Relaxed structures: ThGeO4

In ThGeO4, one Th atom in 6 was replaced by La or Ta. All runs used one cell of 36 atoms, in which the atoms and the lattice relaxed.

La substituting for Th in ThGeO4 (I41/amd), 1 in 6, spin-polarized, relaxed in r2SCAN:
{"group": "I-4m2", "cell": {"a": 7.261, "c": 19.771}, "sites": [["Ge", "2b", 0, 0, 0.5], ["Ge", "2d", 0, 0.5, 0.75], ["Ge", "4e", 0, 0, 0.1672], ["Ge", "4f", 0, 0.5, 0.0841], ["La", "2a", 0, 0, 0], ["O", "8i", 0, 0.1805, 0.5593], ["O", "8i", 0, 0.1815, 0.2264], ["O", "8i", 0, 0.1855, 0.8895], ["O", "8i", 0, 0.318, 0.6913], ["O", "8i", 0, 0.3186, 0.3568], ["O", "8i", 0, 0.3235, 0.024], ["Th", "2c", 0, 0.5, 0.25], ["Th", "4e", 0, 0, 0.3331], ["Th", "4f", 0, 0.5, 0.5828]]}

La substituting for Th in ThGeO4 (I41/amd), 1 in 6, spin-polarized, relaxed in PBEsol (doubtful):
{"group": "I-4m2", "cell": {"a": 7.236, "c": 19.697}, "sites": [["Ge", "2b", 0, 0, 0.5], ["Ge", "2d", 0, 0.5, 0.75], ["Ge", "4e", 0, 0, 0.1672], ["Ge", "4f", 0, 0.5, 0.084], ["La", "2a", 0, 0, 0], ["O", "8i", 0, 0.1814, 0.56], ["O", "8i", 0, 0.1824, 0.2271], ["O", "8i", 0, 0.186, 0.8904], ["O", "8i", 0, 0.3171, 0.6906], ["O", "8i", 0, 0.3178, 0.3562], ["O", "8i", 0, 0.3227, 0.0231], ["Th", "2c", 0, 0.5, 0.25], ["Th", "4e", 0, 0, 0.3333], ["Th", "4f", 0, 0.5, 0.583]]}

Ta substituting for Th in ThGeO4 (I41/amd), 1 in 6, spin-polarized, relaxed in r2SCAN:
{"group": "I-4m2", "cell": {"a": 7.191, "c": 19.407}, "sites": [["Ge", "2b", 0, 0, 0.5], ["Ge", "2d", 0, 0.5, 0.75], ["Ge", "4e", 0, 0, 0.1592], ["Ge", "4f", 0, 0.5, 0.0833], ["O", "8i", 0, 0.1703, 0.9063], ["O", "8i", 0, 0.1811, 0.2198], ["O", "8i", 0, 0.1817, 0.5596], ["O", "8i", 0, 0.3112, 0.0254], ["O", "8i", 0, 0.3163, 0.3567], ["O", "8i", 0, 0.3189, 0.6901], ["Ta", "2a", 0, 0, 0], ["Th", "2c", 0, 0.5, 0.25], ["Th", "4e", 0, 0, 0.3315], ["Th", "4f", 0, 0.5, 0.579]]}

Ta substituting for Th in ThGeO4 (I41/amd), 1 in 6, spin-polarized, relaxed in PBEsol:
{"group": "I-4m2", "cell": {"a": 7.167, "c": 19.359}, "sites": [["Ge", "2b", 0, 0, 0.5], ["Ge", "2d", 0, 0.5, 0.75], ["Ge", "4e", 0, 0, 0.1594], ["Ge", "4f", 0, 0.5, 0.0831], ["O", "8i", 0, 0.1707, 0.907], ["O", "8i", 0, 0.1819, 0.2207], ["O", "8i", 0, 0.1825, 0.5603], ["O", "8i", 0, 0.3097, 0.0245], ["O", "8i", 0, 0.3155, 0.3561], ["O", "8i", 0, 0.3184, 0.6893], ["Ta", "2a", 0, 0, 0], ["Th", "2c", 0, 0.5, 0.25], ["Th", "4e", 0, 0, 0.3315], ["Th", "4f", 0, 0.5, 0.5793]]}
